Relaxed structures: WNbSi4

Films of WNbSi4 with (001) faces were cut to different thicknesses. Each has the bulk's composition, and bare surfaces. The in-plane lattice was held at the bulk's, and all atoms relaxed.

WNbSi4 (I41/amd), relaxed in PBEsol (VASP):
{"group": "I4_1/amd", "origin": 2, "cell": {"a": 4.568, "c": 15.962}, "sites": [["Nb", "4b", 0, 0.25, 0.375], ["Si", "8e", 0, 0.25, 0.0419], ["Si", "8e", 0, 0.25, 0.2084], ["W", "4a", 0, 0.25, 0.875]]}

The (001) surface of WNbSi4 (I41/amd), 4.0 Å film, relaxed in PBEsol (VASP):
6
Lattice="4.5681 0 0 0 4.5681 0 0 0 15.6618" pbc="T T F"
Si 2.284 0 6.612
Si 0 2.284 6.612
Nb 0 0 7.831
W 2.284 2.284 7.831
Si 2.284 0 9.05
Si 0 2.284 9.05

The (001) surface of WNbSi4 (I41/amd), 8.0 Å film, relaxed in PBEsol (VASP):
12
Lattice="4.5681 0 0 0 4.5681 0 0 0 19.6507" pbc="T T F"
Si 2.284 0 6.644
Si 0 2.284 6.65
Nb 0 0 7.743
W 2.284 2.284 7.946
Si 2.284 0 9.197
Si 0 2.284 9.186
Si 0 0 10.454
Si 2.284 2.284 10.464
W 0 2.284 11.705
Nb 2.284 0 11.908
Si 0 0 13.007
Si 2.284 2.284 13

The (001) surface of WNbSi4 (I41/amd), 12.0 Å film, relaxed in PBEsol (VASP):
18
Lattice="4.5681 0 0 0 4.5681 0 0 0 23.6396" pbc="T T F"
Si 0 2.284 6.648
Si 2.284 0 6.657
Nb 0 0 7.724
W 2.284 2.284 7.942
Si 2.284 0 9.186
Si 0 2.284 9.182
Si 0 0 10.484
Si 2.284 2.284 10.5
Nb 2.284 0 11.82
W 0 2.284 11.82
Si 0 0 13.14
Si 2.284 2.284 13.156
Si 2.284 0 14.454
Si 0 2.284 14.458
W 0 0 15.697
Nb 2.284 2.284 15.916
Si 2.284 0 16.982
Si 0 2.284 16.992

The (001) surface of WNbSi4 (I41/amd), 16.0 Å film, relaxed in PBEsol (VASP):
24
Lattice="4.5681 0 0 0 4.5681 0 0 0 27.6285" pbc="T T F"
Si 2.284 0 6.664
Si 0 2.284 6.654
Nb 0 0 7.72
W 2.284 2.284 7.946
Si 2.284 0 9.193
Si 0 2.284 9.188
Si 0 0 10.489
Si 2.284 2.284 10.499
Nb 2.284 0 11.819
W 0 2.284 11.813
Si 0 0 13.142
Si 2.284 2.284 13.15
Si 2.284 0 14.478
Si 0 2.284 14.487
W 0 0 15.816
Nb 2.284 2.284 15.81
Si 2.284 0 17.129
Si 0 2.284 17.139
Si 0 0 18.44
Si 2.284 2.284 18.436
W 2.284 0 19.683
Nb 0 2.284 19.909
Si 0 0 20.974
Si 2.284 2.284 20.964
